In2Al3SbAs4 (Cm)

In2Al3SbAs4 was built from In2Al3PAs4 (Cm; itself made from AlAs by substitution) by replacing P by Sb.

We optimised the atoms and lattice with plane-wave r2SCAN in VASP, keeping the symmetry. We then ran the hybrid HSE06@PBE (GPAW) on the result. For comparison we relaxed it with PBE (VASP).

Computing times, on virtual CPUs of a shared server
Method | k-points | One run
r2SCAN (VASP) | 6×5×6 | not given
r2SCAN (GPAW) | 6×5×6 | 13 min on 8 CPUs
PBE (VASP) | 6×5×6 | not given
HSE06@PBE (GPAW) | 3×3×3 | 9.8 min on 2 CPUs
One run is the wall time to compute the 10-atom cell from scratch, at fixed geometry with those k-points, plus any analysis of its bands, orbitals and charges, which differs between methods.

data_In2Al3SbAs4
_symmetry_space_group_name_H-M 'Cm'
_symmetry_Int_Tables_number 8
_cell_length_a 21.897
_cell_length_b 4.187
_cell_length_c 5.903
_cell_angle_alpha 90
_cell_angle_beta 105.42
_cell_angle_gamma 90
loop_
_atom_site_label
_atom_site_fract_x
_atom_site_fract_y
_atom_site_fract_z
Al1 0.0125 0 0.0199
Al2 0.1945 0 0.1985
Al3 0.6003 0 0.6034
Sb1 0.9057 0 0.6797
As1 0.2909 0 0.0626
As2 0.6906 0 0.4261
As3 0.103 0 0.8423
As4 0.51 0 0.2478
In1 0.4026 0 0.3744
In2 0.79 0 0.7953

At 0 K, PBE finds no imaginary vibration at the zone centre.

Property | Method and value
Band gap (eV) | r2SCAN gives 0.70, HSE06@PBE gives 0.89, PBE gives 0.07
Formation energy (eV/atom) | r2SCAN gives −0.454, PBE gives −0.316
Volume per atom (Å³) | r2SCAN gives 26.09, PBE gives 26.92
Harmonic-mean electron mass (m_e) | r2SCAN gives 0.086
Harmonic-mean hole mass (m_e) | r2SCAN gives 0.33

In r2SCAN the gap is nearly direct; the valence edge is mainly Sb p and As p; the conduction edge is mainly As s and Al s. The tight-binding model GFN1-xTB has no result, as it failed a test of convergence.